Relaxed structures: TiTaRuAl

In TiTaRuAl, every Ru atom was replaced by Mo, Ag or W. Each began in the structure of TiTaRuAl, and the atoms and the lattice relaxed within its symmetry.

TiTaRuAl (Pmmm), relaxed in r2SCAN (our DFT code):
{"group": "Pmmm", "cell": {"a": 3.413, "b": 4.254, "c": 4.258}, "sites": [["Al", "1g", 0, 0.5, 0.5], ["Ru", "1f", 0.5, 0.5, 0], ["Ta", "1a", 0, 0, 0], ["Ti", "1d", 0.5, 0, 0.5]]}

TiTaRuAl (Pmmm), relaxed in LDA (VASP) (doubtful: it relaxed to a cell whose proportions differ from the given one's by over 8%):
{"group": "Pmmm", "cell": {"a": 3.203, "b": 4.227, "c": 4.375}, "sites": [["Al", "1g", 0, 0.5, 0.5], ["Ru", "1d", 0.5, 0, 0.5], ["Ta", "1a", 0, 0, 0], ["Ti", "1f", 0.5, 0.5, 0]]}

TiTaRuAl (Pmmm), relaxed in r2SCAN+SOC (our DFT code):
{"group": "Pmmm", "cell": {"a": 3.421, "b": 4.246, "c": 4.255}, "sites": [["Al", "1g", 0, 0.5, 0.5], ["Ru", "1f", 0.5, 0.5, 0], ["Ta", "1a", 0, 0, 0], ["Ti", "1d", 0.5, 0, 0.5]]}

TiTaRuAl (Pmmm), relaxed in rMS-RPBEl (VASP):
{"group": "Pmmm", "cell": {"a": 3.422, "b": 4.253, "c": 4.265}, "sites": [["Al", "1g", 0, 0.5, 0.5], ["Ru", "1d", 0.5, 0, 0.5], ["Ta", "1a", 0, 0, 0], ["Ti", "1f", 0.5, 0.5, 0]]}

TiTaRuAl (Pmmm), relaxed in HSE06 (our DFT code):
{"group": "Pmmm", "cell": {"a": 3.403, "b": 4.245, "c": 4.251}, "sites": [["Al", "1g", 0, 0.5, 0.5], ["Ru", "1f", 0.5, 0.5, 0], ["Ta", "1a", 0, 0, 0], ["Ti", "1d", 0.5, 0, 0.5]]}

TiTaRuAl (Pmmm), relaxed in HISS (our DFT code):
{"group": "Pmmm", "cell": {"a": 3.319, "b": 4.272, "c": 4.298}, "sites": [["Al", "1g", 0, 0.5, 0.5], ["Ru", "1d", 0.5, 0, 0.5], ["Ta", "1a", 0, 0, 0], ["Ti", "1f", 0.5, 0.5, 0]]}

TiTaMoAl (Pmmm), unstable to distortion according to a learned potential, relaxed in rMS-RPBEl (VASP):
{"group": "Pmmm", "cell": {"a": 3.511, "b": 4.201, "c": 4.418}, "sites": [["Al", "1g", 0, 0.5, 0.5], ["Mo", "1f", 0.5, 0.5, 0], ["Ta", "1a", 0, 0, 0], ["Ti", "1d", 0.5, 0, 0.5]]}

TiTaMoAl (Pmmm), unstable to distortion according to a learned potential, relaxed in HSE06 (our DFT code):
{"group": "Pmmm", "cell": {"a": 3.516, "b": 4.153, "c": 4.424}, "sites": [["Al", "1g", 0, 0.5, 0.5], ["Mo", "1f", 0.5, 0.5, 0], ["Ta", "1a", 0, 0, 0], ["Ti", "1d", 0.5, 0, 0.5]]}

TiTaAgAl (Pmmm), relaxed in rMS-RPBEl (VASP):
{"group": "Pmmm", "cell": {"a": 3.792, "b": 4.133, "c": 4.253}, "sites": [["Ag", "1g", 0, 0.5, 0.5], ["Al", "1d", 0.5, 0, 0.5], ["Ta", "1a", 0, 0, 0], ["Ti", "1f", 0.5, 0.5, 0]]}

TiTaAgAl (Pmmm), relaxed in HSE06 (our DFT code):
{"group": "Pmmm", "cell": {"a": 3.798, "b": 4.155, "c": 4.217}, "sites": [["Ag", "1g", 0, 0.5, 0.5], ["Al", "1d", 0.5, 0, 0.5], ["Ta", "1a", 0, 0, 0], ["Ti", "1f", 0.5, 0.5, 0]]}

TiTaAgAl (Pmmm), relaxed in HISS (our DFT code):
{"group": "Pmmm", "cell": {"a": 3.809, "b": 4.151, "c": 4.204}, "sites": [["Ag", "1g", 0, 0.5, 0.5], ["Al", "1d", 0.5, 0, 0.5], ["Ta", "1a", 0, 0, 0], ["Ti", "1f", 0.5, 0.5, 0]]}

TiTaWAl (Pmmm), unstable to distortion according to a learned potential, relaxed in LDA (VASP):
{"group": "Pmmm", "cell": {"a": 3.461, "b": 4.174, "c": 4.341}, "sites": [["Al", "1g", 0, 0.5, 0.5], ["Ta", "1a", 0, 0, 0], ["Ti", "1d", 0.5, 0, 0.5], ["W", "1f", 0.5, 0.5, 0]]}

TiTaWAl (Pmmm), unstable to distortion according to a learned potential, relaxed in r2SCAN+SOC (our DFT code):
{"group": "Pmmm", "cell": {"a": 3.456, "b": 4.299, "c": 4.381}, "sites": [["Al", "1g", 0, 0.5, 0.5], ["Ta", "1a", 0, 0, 0], ["Ti", "1d", 0.5, 0, 0.5], ["W", "1f", 0.5, 0.5, 0]]}

TiTaWAl (Pmmm), unstable to distortion according to a learned potential, relaxed in rMS-RPBEl (VASP):
{"group": "Pmmm", "cell": {"a": 3.517, "b": 4.215, "c": 4.401}, "sites": [["Al", "1g", 0, 0.5, 0.5], ["Ta", "1a", 0, 0, 0], ["Ti", "1d", 0.5, 0, 0.5], ["W", "1f", 0.5, 0.5, 0]]}

TiTaWAl (Pmmm), unstable to distortion according to a learned potential, relaxed in HSE06 (our DFT code):
{"group": "Pmmm", "cell": {"a": 3.468, "b": 4.278, "c": 4.38}, "sites": [["Al", "1g", 0, 0.5, 0.5], ["Ta", "1a", 0, 0, 0], ["Ti", "1d", 0.5, 0, 0.5], ["W", "1f", 0.5, 0.5, 0]]}

TiTaWAl (Pmmm), unstable to distortion according to a learned potential, relaxed in HISS (our DFT code):
{"group": "Pmmm", "cell": {"a": 3.449, "b": 4.303, "c": 4.356}, "sites": [["Al", "1g", 0, 0.5, 0.5], ["Ta", "1a", 0, 0, 0], ["Ti", "1d", 0.5, 0, 0.5], ["W", "1f", 0.5, 0.5, 0]]}

TiTaAgAl (Pmmm), held on the lattice of TiTaRuAl, relaxed in r2SCAN (our DFT code):
{"group": "Pmmm", "cell": {"a": 3.413, "b": 4.253, "c": 4.258}, "sites": [["Ag", "1f", 0.5, 0.5, 0], ["Al", "1g", 0, 0.5, 0.5], ["Ta", "1a", 0, 0, 0], ["Ti", "1d", 0.5, 0, 0.5]]}

TiTaAgAl (Pmmm), held on the lattice of TiTaRuAl, relaxed in rMS-RPBEl (VASP):
{"group": "Pmmm", "cell": {"a": 3.421, "b": 4.253, "c": 4.266}, "sites": [["Ag", "1d", 0.5, 0, 0.5], ["Al", "1g", 0, 0.5, 0.5], ["Ta", "1a", 0, 0, 0], ["Ti", "1f", 0.5, 0.5, 0]]}

TiTaAgAl (Pmmm), held on the lattice of TiTaRuAl, relaxed in HSE06 (our DFT code):
{"group": "Pmmm", "cell": {"a": 3.401, "b": 4.246, "c": 4.252}, "sites": [["Ag", "1f", 0.5, 0.5, 0], ["Al", "1g", 0, 0.5, 0.5], ["Ta", "1a", 0, 0, 0], ["Ti", "1d", 0.5, 0, 0.5]]}

TiTaAgAl (Pmmm), held on the lattice of TiTaRuAl, relaxed in HISS (our DFT code):
{"group": "Pmmm", "cell": {"a": 3.319, "b": 4.272, "c": 4.299}, "sites": [["Ag", "1d", 0.5, 0, 0.5], ["Al", "1g", 0, 0.5, 0.5], ["Ta", "1a", 0, 0, 0], ["Ti", "1f", 0.5, 0.5, 0]]}
